Crystal record: W3Nb2 (C2/m)

W3Nb2 was derived from W3Mo2 (C2/m; itself made from W by substitution) by replacing Mo by Nb.

Method
Structure relaxed by PBEsol in the program VASP. Relaxed separately: the machine-learned potential PET-MAD-S 1.6.

Computing times, on virtual CPUs of a shared server
Method | k-points | One run
PBEsol (VASP) | 8×8×13 | 3.3 min on 2 CPUs
TPSS (VASP) | 8×8×13 | 4.3 min on 8 CPUs
PET-MAD-S 1.6 | n/a | under 1 s on 1 CPU
One run is the wall time to compute the 5-atom cell from scratch, at fixed geometry with those k-points, plus any analysis of its bands, orbitals and charges, which differs between methods.

The density of states is a broadened average over interpolated bands, and can be 20% or more from the value at the Fermi level itself.

Structure
The crystal is monoclinic (C2/m). Its primitive cell in POSCAR format:
W3Nb2
1.0
6.5701 -2.2637 0.0056
6.5701 2.2637 0.0056
-0.3841 0 2.7357
Nb W
2 3
Direct
0.3993 0.3993 0.6008
0.6007 0.6007 0.3992
0 0 0
0.7992 0.7992 0.1959
0.2008 0.2008 0.8041

Properties
Formation energy (eV/atom): PBEsol gives −0.068, PET-MAD-S 1.6 gives −0.041
Volume per atom (Å³): PBEsol gives 16.28, PET-MAD-S 1.6 gives 16.74
Bulk modulus (GPa): PET-MAD-S 1.6 gives 183
Density of states at E_F (states/eV per atom): PBEsol gives 0.48

It has no band gap in PBEsol, and the states at the Fermi level are mainly W d and Nb d.

Stability
At 0 K, PET-MAD-S 1.6 finds no imaginary vibration in a supercell of 80 atoms.